Crystal record: SrCuZnPb2 (I-4m2)

SrCuZnPb2 was derived from SrCuZnSn2 (I-4m2) by replacing Sn by Pb.

Method
The geometry is from r2SCAN (our DFT code, 500 eV cutoff) under symmetry constraints. Values from the hybrid HSE06 (our DFT code), PBEsol (GPAW) and LDA+SOC (our DFT code) follow a separate relaxation.

Computing times, on virtual CPUs of a shared AMD EPYC server
Method | k-points | One run
r2SCAN (our DFT code) | 9×9×9 | 89 s on 1 CPU
r2SCAN (GPAW) | 9×9×9 | not given
PBEsol (GPAW) | 9×9×9 | not given
LDA+SOC (our DFT code) | 9×9×9 | 1.8 min on 1 CPU
r2SCAN+SOC (our DFT code) | 9×9×9 | 2.3 min on 1 CPU
HSE06 (our DFT code) | 7×7×7 | 53 s on 6 CPUs
One run is the wall time to compute the 5-atom cell from scratch, at fixed geometry with those k-points, plus any analysis of its bands, orbitals and charges, which differs between methods.

A machine-learned potential finds that this structure, once disturbed, distorts and gains at least 38 meV per atom. HSE06 tends to make a metal's bands too wide and its moments too large, so a GGA is often nearer to measurement. The density of states is a broadened average over interpolated bands, and can be 20% or more from the value at the Fermi level itself.

Structure
data_SrCuZnPb2
_symmetry_space_group_name_H-M 'I-4m2'
_symmetry_Int_Tables_number 119
_cell_length_a 4.599
_cell_length_b 4.599
_cell_length_c 11.946
_cell_angle_alpha 90
_cell_angle_beta 90
_cell_angle_gamma 90
loop_
_atom_site_label
_atom_site_fract_x
_atom_site_fract_y
_atom_site_fract_z
Cu1 0.5 0 0.25
Zn1 0 0.5 0.25
Sr1 0 0 0
Pb1 0 0 0.3729

Stability
At 0 K, HSE06 finds it unstable, with imaginary vibration at the zone centre (down to 34i cm⁻¹).

Properties
Method | Formation energy (eV/atom) | Volume per atom (Å³) | Density of states at E_F (states/eV per atom) | Highest phonon at Γ (cm⁻¹)
r2SCAN | −0.223 | 25.27 | 0.24 | n/a
HSE06 | −0.224 | 25.70 | 0.23 | 149
PBEsol | −0.164 | 24.59 | 0.27 | n/a
LDA+SOC | −0.183 | 23.48 | 0.24 | n/a

It has no band gap in r2SCAN. It has none in HSE06 either. GAM in the program VASP disagrees on the formation energy, giving 0.190 eV/atom.